Relaxed structures: Pb4S3Se

Films of Pb4S3Se with (11-20) faces were cut to different thicknesses. Each has the bulk's composition, and bare surfaces. Indices refer to the conventional cell of the ordered crystal (R-3m). On the cubic axes of the simpler crystal in which S and Se aren't told apart, (11-20) is of the type {110}. The in-plane lattice was held at the bulk's, and all atoms relaxed.

The (11-20) surface of Pb4S3Se (R-3m), 4.2 Å film, relaxed in PBEsol (Quantum ESPRESSO):
16
Lattice="13.944 0.0005 0 -1.2682 7.1716 0 0 0 15.1038" pbc="T T F"
Pb 8.225 2.652 6.529
Pb 4.45 4.52 6.529
Pb 12.012 0.79 6.574
Se -0.634 3.586 6.642
Pb 0.664 6.382 6.574
S 6.972 0 6.885
S 3.201 1.855 6.878
S 9.475 5.317 6.878
S 10.109 1.731 8.226
S 6.338 3.586 8.218
S 2.567 5.441 8.226
Se 0 0 8.462
Pb 1.298 2.797 8.53
Pb 11.378 4.375 8.53
Pb 5.084 0.934 8.575
Pb 7.591 6.238 8.575

The (11-20) surface of Pb4S3Se (R-3m), 6.3 Å film, relaxed in PBEsol (Quantum ESPRESSO):
24
Lattice="13.944 0.0005 0 -1.2682 7.1716 0 0 0 17.2077" pbc="T T F"
Se -0.634 3.586 6.503
S 6.972 0 6.635
Pb 11.91 0.77 6.57
S 3.115 1.719 6.633
Pb 8.141 2.467 6.646
Pb 4.535 4.705 6.646
S 9.561 5.453 6.633
Pb 0.766 6.402 6.57
Se 0 0 8.604
Pb 4.926 0.998 8.604
S 10.018 1.757 8.604
Pb 1.227 2.761 8.604
S 6.338 3.586 8.604
Pb 11.448 4.411 8.604
S 2.658 5.415 8.604
Pb 7.75 6.174 8.604
S 6.972 0 10.573
Pb 11.91 0.77 10.637
S 3.115 1.719 10.574
Pb 8.141 2.467 10.562
Pb 4.535 4.705 10.562
S 9.561 5.453 10.574
Pb 0.766 6.402 10.637
Se -0.634 3.586 10.704

The (11-20) surface of Pb4S3Se (R-3m), 8.4 Å film, relaxed in PBEsol (Quantum ESPRESSO):
32
Lattice="13.944 0.0005 0 -1.2682 7.1716 0 0 0 19.3115" pbc="T T F"
Pb 11.951 0.817 6.496
Pb 8.219 2.654 6.527
Se -0.634 3.586 6.495
Pb 4.457 4.518 6.527
Pb 0.725 6.355 6.496
S 6.972 0 6.746
S 3.23 1.827 6.702
S 9.445 5.345 6.702
Se 0 0 8.345
S 10.114 1.751 8.268
S 6.338 3.586 8.262
S 2.562 5.421 8.268
Pb 1.304 2.756 8.408
Pb 11.372 4.416 8.408
Pb 5.08 0.92 8.49
Pb 7.596 6.252 8.49
Pb 8.23 2.666 10.821
Pb 4.446 4.506 10.821
Pb 12.006 0.83 10.903
Pb 0.67 6.342 10.903
S 6.972 0 11.05
S 3.196 1.836 11.044
Se -0.634 3.586 10.967
S 9.48 5.336 11.044
S 10.079 1.759 12.61
S 6.338 3.586 12.566
S 2.596 5.413 12.61
Se 0 0 12.817
Pb 5.091 0.932 12.785
Pb 1.359 2.769 12.815
Pb 11.317 4.403 12.815
Pb 7.585 6.24 12.785

The (11-20) surface of Pb4S3Se (R-3m), 10.5 Å film, relaxed in PBEsol (Quantum ESPRESSO):
40
Lattice="13.944 0.0005 0 -1.2682 7.1716 0 0 0 21.4154" pbc="T T F"
Se -0.634 3.586 6.454
Pb 11.892 0.791 6.591
S 3.206 1.778 6.641
S 9.47 5.394 6.641
Pb 0.784 6.381 6.591
S 6.972 0 6.673
Pb 8.164 2.59 6.669
Pb 4.512 4.582 6.669
Pb 1.291 2.746 8.444
Pb 11.385 4.426 8.444
Se 0 0 8.508
S 10.068 1.766 8.507
S 6.338 3.586 8.532
S 2.608 5.406 8.507
Pb 5.055 0.933 8.571
Pb 7.621 6.239 8.571
S 6.972 0 10.708
Pb 11.986 0.844 10.708
S 3.164 1.816 10.708
Pb 8.252 2.662 10.708
Se -0.634 3.586 10.708
Pb 4.424 4.51 10.708
S 9.512 5.356 10.708
Pb 0.69 6.328 10.708
Pb 5.055 0.933 12.844
Pb 7.621 6.239 12.844
Se 0 0 12.908
S 10.068 1.766 12.908
S 6.338 3.586 12.884
S 2.608 5.406 12.908
Pb 1.291 2.746 12.971
Pb 11.385 4.426 12.971
S 6.972 0 14.743
Pb 8.164 2.59 14.746
Pb 4.512 4.582 14.746
Pb 11.892 0.791 14.825
S 3.206 1.778 14.774
S 9.47 5.394 14.774
Pb 0.784 6.381 14.825
Se -0.634 3.586 14.961
